Relaxed structures: ZrN

Shear strain was applied to ZrN between [110] and [001]. The strain is the decrease of the right angle between them, in hundredths of a radian. Only the atoms relaxed in the strained cells.

ZrN (Fm-3m), +0.75% shear strain between [110] and [001], relaxed in PBEsol (our DFT code):
{"group": "C2/m", "cell": {"a": 5.556, "b": 3.219, "c": 3.219, "beta": 124.98}, "sites": [["N", "2a", 0, 0, 0], ["Zr", "2d", 0, 0.5, 0.5]]}

ZrN (Fm-3m), +0.75% shear strain between [110] and [001], relaxed in PBE (VASP):
{"group": "C2/m", "cell": {"a": 5.609, "b": 3.25, "c": 3.25, "beta": 124.98}, "sites": [["N", "2a", 0, 0, 0], ["Zr", "2d", 0, 0.5, 0.5]]}

ZrN (Fm-3m), +0.75% shear strain between [110] and [001], relaxed in r2SCAN (our DFT code):
{"group": "C2/m", "cell": {"a": 5.597, "b": 3.243, "c": 3.243, "beta": 124.98}, "sites": [["N", "2a", 0, 0, 0], ["Zr", "2d", 0, 0.5, 0.5]]}

ZrN (Fm-3m), +1.5% shear strain between [110] and [001], relaxed in PBEsol (our DFT code):
{"group": "C2/m", "cell": {"a": 5.536, "b": 3.219, "c": 3.219, "beta": 124.69}, "sites": [["N", "2a", 0, 0, 0], ["Zr", "2d", 0, 0.5, 0.5]]}

ZrN (Fm-3m), +1.5% shear strain between [110] and [001], relaxed in PBE (VASP):
{"group": "C2/m", "cell": {"a": 5.589, "b": 3.25, "c": 3.25, "beta": 124.69}, "sites": [["N", "2a", 0, 0, 0], ["Zr", "2d", 0, 0.5, 0.5]]}

ZrN (Fm-3m), +1.5% shear strain between [110] and [001], relaxed in r2SCAN (our DFT code):
{"group": "C2/m", "cell": {"a": 5.577, "b": 3.243, "c": 3.243, "beta": 124.69}, "sites": [["N", "2a", 0, 0, 0], ["Zr", "2d", 0, 0.5, 0.5]]}

ZrN (Fm-3m), +2.25% shear strain between [110] and [001], relaxed in PBEsol (our DFT code):
{"group": "C2/m", "cell": {"a": 5.516, "b": 3.219, "c": 3.219, "beta": 124.4}, "sites": [["N", "2a", 0, 0, 0], ["Zr", "2d", 0, 0.5, 0.5]]}

ZrN (Fm-3m), +2.25% shear strain between [110] and [001], relaxed in PBE (VASP):
{"group": "C2/m", "cell": {"a": 5.569, "b": 3.25, "c": 3.25, "beta": 124.4}, "sites": [["N", "2a", 0, 0, 0], ["Zr", "2d", 0, 0.5, 0.5]]}

ZrN (Fm-3m), +2.25% shear strain between [110] and [001], relaxed in r2SCAN (our DFT code):
{"group": "C2/m", "cell": {"a": 5.557, "b": 3.243, "c": 3.243, "beta": 124.4}, "sites": [["N", "2a", 0, 0, 0], ["Zr", "2d", 0, 0.5, 0.5]]}
